Computed properties of Ta2Cr3Co (R-3m)

This crystal was derived from Nb2Cr3Co (R-3m) by replacing Nb by Ta.

We optimised the atoms and lattice with plane-wave PBEsol in our DFT code, keeping the symmetry. We then ran r2SCAN (VASP) on the result. For comparison we relaxed it with the hybrid HSE06 (our DFT code) and the machine-learned potential MACE-MPA-0.

Computing times, on virtual CPUs of a shared AMD EPYC server
Method | k-points | One run
PBEsol (our DFT code) | 10×10×10 | 38 s on 2 CPUs
r2SCAN (VASP) | 10×10×10 | not given
HSE06 (our DFT code) | 10×10×10 | 79 s on 16 CPUs
MACE-MPA-0 | n/a | under 1 s on 1 CPU
PBEsol+DMFT (w2dynamics) | 10×10×10 | not given
One run is the wall time to compute the 6-atom cell from scratch, at fixed geometry with those k-points, plus any analysis of its bands, orbitals and charges, which differs between methods. DMFT's k-points and times are for primitive cells, which can have fewer atoms, and one run covers its bands and all the iterations of its loop.

HSE06 tends to make a metal's bands too wide and its moments too large, so a GGA is often nearer to measurement. The density of states is a broadened average over interpolated bands, and can be 20% or more from the value at the Fermi level itself. The spins were started parallel, and another order may lie lower. The k-mesh alone can make changes of about 3% in the density of states, so its trend here is hardly resolved.

The crystal is trigonal (R-3m). Its primitive cell in extended XYZ format, in Å:
6
Lattice="2.3629 1.3642 4.0648 -2.3629 1.3642 4.0648 0 -2.7285 4.0648" pbc="T T T"
Cr 0 -1.364 2.032
Cr 1.181 0.682 2.032
Cr -1.181 0.682 2.032
Co 0 0 0
Ta 0 0 4.584
Ta 0 0 7.61

At 0 K, MACE-MPA-0 finds it unstable, with imaginary vibration at the zone centre (down to 39i cm⁻¹).

Formation energy (eV/atom): PBEsol gives −0.126, MACE-MPA-0 gives −0.129
Spin moment per atom (μB): PBEsol gives 0.13, HSE06 gives 0.74, r2SCAN gives 0.48
Volume per atom (Å³): PBEsol gives 13.10, MACE-MPA-0 gives 13.61
Bulk modulus (GPa): MACE-MPA-0 gives 204
Density of states within 0.4 eV of E_F (states/eV per atom): PBEsol gives 1.29, HSE06 gives 0.46, r2SCAN gives 0.86

It has no band gap in PBEsol, and the states at the Fermi level are mainly Cr d and Co d. It has none in HSE06 either. With 13×13×13 k-points in place of 10×10×10, PBEsol gives a spin moment per atom of 0.10 μB. Dynamical mean-field theory (PBEsol+DMFT in w2dynamics; U = 7.3 eV and J = 0.88 eV on Co d; U = 4.5 eV and J = 0.7 eV on Cr d) describes the paramagnet at 600 K. Such results depend on U and J. The paramagnet is a Fermi liquid. It has a mass enhancement of 1.3 and no large unscreened d moment.